Trigonal LaFeCo2 from first principles

LaFeCo2 was modelled from LaRuCo2 (R-3m) by replacing Ru by Fe.

Method
We optimised the atoms and lattice with plane-wave r2SCAN in our DFT code, keeping the symmetry. We then ran PBEsol+SOC (VASP) on the result. For comparison we relaxed it with the hybrid HSE06 (our DFT code) and PBEsol (our DFT code).

Computing times, on virtual CPUs of a shared AMD EPYC server
Method | k-points | One run
r2SCAN (our DFT code) | 11×11×11 | 87 s on 1 CPU
PBEsol (our DFT code) | 11×11×11 | 2.3 min on 1 CPU
PBEsol+SOC (VASP) | 11×11×11 | not given
r2SCAN (our DFT code, second run) | 11×11×11 | 81 s on 1 CPU
HSE06 (our DFT code) | 9×9×9 | 50 s on 12 CPUs
PBEsol+DMFT (w2dynamics) | 10×10×10 | not given
One run is the wall time to compute the 4-atom cell from scratch, at fixed geometry with those k-points, plus any analysis of its bands, orbitals and charges, which differs between methods. DMFT's k-points and times are for primitive cells, which can have fewer atoms, and one run covers its bands and all the iterations of its loop.

r2SCAN tends to overstate a metal's moments. HSE06 tends to make a metal's bands too wide and its moments too large, so a GGA is often nearer to measurement. The density of states is a broadened average over interpolated bands, and can be 20% or more from the value at the Fermi level itself. The spins were started parallel, and another order may lie lower.

Structure
The crystal is trigonal (R-3m). Its primitive cell in extended XYZ format, in Å:
4
Lattice="-2.0429 -3.5384 0 -4.0858 0 0 2.0429 -1.1795 -5.0908" pbc="T T T"
Co -2.043 -1.179 -2.21
Co -2.043 -3.538 -2.881
Fe 0 -2.359 -2.545
La 0 0 0

Properties
Formation energy (eV/atom): r2SCAN gives 0.034, HSE06 gives −0.042, PBEsol gives 0.003
Spin moment per atom (μB): r2SCAN gives 1.19, HSE06 gives 1.48, PBEsol gives 0.75, PBEsol+SOC gives 0.96
Volume per atom (Å³): r2SCAN gives 18.40, HSE06 gives 20.11, PBEsol gives 16.92
Bulk modulus (GPa): PBEsol gives 105
Density of states at E_F (states/eV per atom): r2SCAN gives 0.77, HSE06 gives 0.52, PBEsol gives 1.04, PBEsol+SOC gives 1.19
Shear modulus (GPa): PBEsol gives 42

It has no band gap in r2SCAN, and the states at the Fermi level are mainly Co d and Fe d. It has none in HSE06 either. The machine-learned potential SevenNet-0 disagrees on the bulk modulus, giving 73 GPa. Dynamical mean-field theory (PBEsol+DMFT in w2dynamics; U = 7.3 eV and J = 0.88 eV on Co d; U = 6.6 eV and J = 0.82 eV on Fe d; no 4f states) describes the paramagnet at 600 K. Such results depend on U and J. The paramagnet is a bad metal, in which d electrons of Fe scatter too strongly to form quasiparticles, so it has no mass enhancement. It has unscreened d moments of up to 1.9 μB.

Stability
At 0 K, r2SCAN finds no imaginary vibration at the zone centre. In r2SCAN it is unstable against its elements.